Relaxed structures: SnSi3Ge4

Biaxial strain was applied to SnSi3Ge4 in the (0001) plane. Positive strain is tensile. Indices refer to the conventional cell of the ordered crystal (R3m). On the cubic axes of the simpler crystal in which Si and Sn aren't told apart, (0001) is of the type {111}. The atoms and the rest of the lattice relaxed, so that the only stress is the imposed one.

SnSi3Ge4 (R3m), relaxed in PBE (VASP):
{"group": "R3m", "cell": {"a": 4.062, "c": 39.952}, "sites": [["Ge", "3a", 0, 0, 0.1859], ["Ge", "3a", 0, 0, 0.4391], ["Ge", "3a", 0, 0, 0.6929], ["Ge", "3a", 0, 0, 0.9326], ["Si", "3a", 0, 0, 0.2468], ["Si", "3a", 0, 0, 0.4999], ["Si", "3a", 0, 0, 0.7531], ["Sn", "3a", 0, 0, 0.9996]]}

SnSi3Ge4 (R3m), -0.75% biaxial strain in the (0001) plane, relaxed in PBE (VASP):
{"group": "R3m", "cell": {"a": 4.032, "c": 40.077}, "sites": [["Ge", "3a", 0, 0, 0.186], ["Ge", "3a", 0, 0, 0.4392], ["Ge", "3a", 0, 0, 0.6931], ["Ge", "3a", 0, 0, 0.9327], ["Si", "3a", 0, 0, 0.2466], ["Si", "3a", 0, 0, 0.4999], ["Si", "3a", 0, 0, 0.7531], ["Sn", "3a", 0, 0, 0.9994]]}

SnSi3Ge4 (R3m), -1.5% biaxial strain in the (0001) plane, relaxed in PBE (VASP):
{"group": "R3m", "cell": {"a": 4.001, "c": 40.218}, "sites": [["Ge", "3a", 0, 0, 0.0673], ["Ge", "3a", 0, 0, 0.3067], ["Ge", "3a", 0, 0, 0.5607], ["Ge", "3a", 0, 0, 0.8139], ["Si", "3a", 0, 0, 0.247], ["Si", "3a", 0, 0, 0.5003], ["Si", "3a", 0, 0, 0.7535], ["Sn", "3a", 0, 0, 0.0008]]}

SnSi3Ge4 (R3m), -2.25% biaxial strain in the (0001) plane, relaxed in PBE (VASP):
{"group": "R3m", "cell": {"a": 3.971, "c": 40.365}, "sites": [["Ge", "3a", 0, 0, 0.0673], ["Ge", "3a", 0, 0, 0.3064], ["Ge", "3a", 0, 0, 0.5605], ["Ge", "3a", 0, 0, 0.8138], ["Si", "3a", 0, 0, 0.247], ["Si", "3a", 0, 0, 0.5003], ["Si", "3a", 0, 0, 0.7536], ["Sn", "3a", 0, 0, 0.0011]]}

SnSi3Ge4 (R3m), -2.25% biaxial strain in the (0001) plane, other dimensions held, relaxed in PBE (VASP):
{"group": "R3m", "cell": {"a": 3.971, "c": 39.945}, "sites": [["Ge", "3a", 0, 0, 0.0673], ["Ge", "3a", 0, 0, 0.3066], ["Ge", "3a", 0, 0, 0.5606], ["Ge", "3a", 0, 0, 0.8139], ["Si", "3a", 0, 0, 0.2469], ["Si", "3a", 0, 0, 0.5002], ["Si", "3a", 0, 0, 0.7535], ["Sn", "3a", 0, 0, 0.001]]}
